Crystal record: HfScGa4 (Pmmm)

HfScGa4 was built from ScB2 (P6/mmm) by replacing B by Ga, then making a 1 + 1 superlattice of Sc and Hf (10-10) planes.

Method
r2SCAN: meta-GGA DFT (VASP), gave the structure
SevenNet-0: machine-learned potential, relaxed for itself

Computing times, on virtual CPUs of a shared Intel Xeon server
Method | k-points | One run
r2SCAN (VASP) | 12×9×5 | not given
r2SCAN (GPAW) | 12×9×5 | 92 s on 6 CPUs
r2SCAN (GPAW, second run) | 12×9×5 | 5.1 min on 2 CPUs
TM (VASP) | 12×9×5 | not given
SevenNet-0 | n/a | under 1 s on 1 CPU
One run is the wall time to compute the 6-atom cell from scratch, at fixed geometry with those k-points, plus any analysis of its bands, orbitals and charges, which differs between methods.

A machine-learned potential finds that this structure, once disturbed, distorts and gains at least 44 meV per atom. The density of states is a broadened average over interpolated bands, and can be 20% or more from the value at the Fermi level itself.

Structure
The crystal is orthorhombic (Pmmm). Its primitive cell in extended XYZ format, in Å:
6
Lattice="0 -3.2657 0 -4.2603 0 0 0 0 -7.3857" pbc="T T T"
Ga -2.13 -1.633 -6.151
Ga 0 -1.633 -2.462
Ga 0 -1.633 -4.923
Ga -2.13 -1.633 -1.235
Hf 0 0 0
Sc -2.13 0 -3.693

Properties
Property | Method and value
Formation energy (eV/atom) | r2SCAN gives −0.501, SevenNet-0 gives −0.466
Volume per atom (Å³) | r2SCAN gives 17.13, SevenNet-0 gives 17.72
Bulk modulus (GPa) | SevenNet-0 gives 103
Density of states within 0.4 eV of E_F (states/eV per atom) | r2SCAN gives 0.29

It has no band gap in r2SCAN, and the states at the Fermi level are mainly Sc d, Hf d and Ga p.

Stability
At 0 K, SevenNet-0 finds it unstable, with imaginary vibration in a supercell of 48 atoms (down to 65i cm⁻¹).